Computed properties of LiSeAsS (Cm)

The starting structure is a calculated one, made by putting other elements into a structure from the Materials Project or the Crystallography Open Database and relaxing it with the learned potential PET-OMat.

How was it computed?
Structure relaxed by HSE06 in the program VASP. Relaxed separately: r2SCAN (VASP), the machine-learned potential PET-OMat-S and SCAN (GPAW).

Computing times, on virtual CPUs of a shared AMD EPYC server
Method | k-points | One run
HSE06 (VASP) | 3×3×2 | not given
r2SCAN (VASP) | 7×7×5 | not given
SCAN (GPAW) | 7×7×5 | 2.2 min on 2 CPUs
MN12-SX (VASP) | 4×4×3 | not given
HSE06+BSE (VASP) | 8×8×5 | not given
PET-OMat-S | n/a | under 1 s on 1 CPU
One run is the wall time to compute the 4-atom cell from scratch, at fixed geometry with those k-points, plus any analysis of its bands, orbitals and charges, which differs between methods. Semilocal runs correct the energies, forces and stresses of HSE06 (VASP) for a coarse k-mesh, and a single run's time leaves them out. The time of a method with +BSE in its name includes its semilocal bands and screening, but not the run whose gap it borrows.

The formation energy's elemental references include the S8 molecule. Optical values are for the mean permittivity over polarisations, from direct transitions, broadened by 0.1 eV or more, and lack excitons, local fields and phonons. They have a k-mesh of their own (16×16×12), which can leave them a few per cent off. For HSE06 they come from its own bands, often on a coarser mesh. The onset of absorption is not the band gap. In tests on known crystals, it was typically 23% too low in PBEsol and 8% too low in r2SCAN, but 9% too high with the hybrid HSE06. The HSE06 k-mesh is coarse, which can put its gap about 0.1 eV off.

Where are the atoms?
The crystal is monoclinic (Cm). Its primitive cell in fractional coordinates:
a, b, c = 3.794, 3.794, 5.678 Å; α, β, γ = 92.5°, 92.5°, 88.9°
Li 0.7522 0.2522 0.0006
S 0.2583 0.7583 0.9626
As 0.2201 0.7201 0.5788
Se 0.7731 0.2731 0.4893

Li has 4 S at 2.67 to 2.76 and 2 Se at 2.77 to 2.91 Å; As has 1 S at 2.18 and 4 Se at 2.44 to 3.07 Å.

What does the calculation predict?
Property | HSE06 | r2SCAN | PET-OMat-S | SCAN
Band gap (eV) | 0.90 | 0.74 | n/a | 0.73
Formation energy (eV/atom) | −0.643 | −0.694 | −0.599 | −0.705
Volume per atom (Å³) | 20.39 | 20.61 | 21.00 | 20.48
Onset of strong absorption (10 per μm), in eV | 0.97 | 0.81 | n/a | n/a
Reflectance at 589 nm (%) | 41.1 | 37.9 | n/a | n/a
Refractive index at 589 nm | 3.44 | 2.99 | n/a | n/a

In HSE06 the gap is indirect. LDA in the program GPAW disagrees on the band gap, giving 0.36 eV. GAM in the program VASP disagrees on the volume per atom, giving 23.12 Å³.

What is known of its stability?
At 0 K, PBEsol in the program VASP finds it unstable, with imaginary vibration at the zone centre (down to 43i cm⁻¹).